Relaxed structures: UAsSb

One point defect at a time was put into UAsSb: Sb-on-As antisite; Sb vacancy; U vacancy. The perfect cell has 24 atoms. In each cell the atoms and the lattice relaxed.

A neutral Sb-on-As antisite in UAsSb (P4/nmm), 24-atom cell, spin-polarized, relaxed in PBEsol:
24
Lattice="-4.1089 4.1089 0 -4.1089 -4.1089 0 4.1089 0 16.4745" pbc="T T T"
U -6.163 0 2.448
U -2.054 0 2.448
Sb -4.109 -2.054 2.9
As -4.109 2.054 2.895
As -6.163 0 5.319
As -2.054 0 5.319
U -4.109 2.054 5.742
U -4.109 -2.054 5.859
Sb -2.048 -2.054 8.265
Sb -4.109 0.007 8.265
Sb 0 -0.007 8.265
Sb -2.061 2.054 8.265
U -2.054 0 10.748
U 2.054 0 10.748
As 0 2.054 11.144
As 0 -2.054 11.155
As -2.054 0 13.565
As 2.054 0 13.565
U 0 -2.054 13.971
U 0 2.054 13.961
Sb -2.057 -2.054 16.448
Sb -4.109 -0.003 16.448
Sb 0 0.003 16.448
Sb -2.052 2.054 16.448

A neutral Sb vacancy in UAsSb (P4/nmm), 24-atom cell, spin-polarized, relaxed in PBEsol:
{"group": "I-42m", "cell": {"a": 5.728, "c": 32.655}, "sites": [["As", "8i", 0.2433, 0.2433, 0.9136], ["As", "8i", 0.25, 0.25, 0.6613], ["Sb", "2b", 0, 0, 0.5], ["Sb", "4c", 0, 0.5, 0], ["Sb", "4d", 0, 0.5, 0.25], ["Sb", "4e", 0, 0, 0.2499], ["U", "8i", 0.2462, 0.2462, 0.5755], ["U", "8i", 0.2498, 0.2498, 0.3264]]}

A neutral U vacancy in UAsSb (P4/nmm), 24-atom cell, spin-polarized, relaxed in PBEsol:
23
Lattice="-4.0784 4.0784 0 -4.0784 -4.0784 0 4.0784 0 16.1614" pbc="T T T"
Sb -2.039 -2.039 0.033
Sb -4.078 0 0.033
Sb 0 0 0.033
Sb -2.039 2.039 0.033
U -6.118 0 2.524
U -2.039 0 2.524
As -4.078 -2.039 2.915
As -4.078 2.039 2.882
As -6.118 0 5.271
As -2.039 0 5.271
U -4.078 2.039 5.641
Sb -2.048 -2.039 8.011
Sb -4.078 -0.009 8.011
Sb 0 0.009 8.011
Sb -2.03 2.039 8.011
U -2.039 0 10.492
U 2.039 0 10.492
As 0 -2.039 10.889
As 0 2.039 10.874
As -2.039 0 13.306
As 2.039 0 13.306
U 0 -2.039 13.714
U 0 2.039 13.701
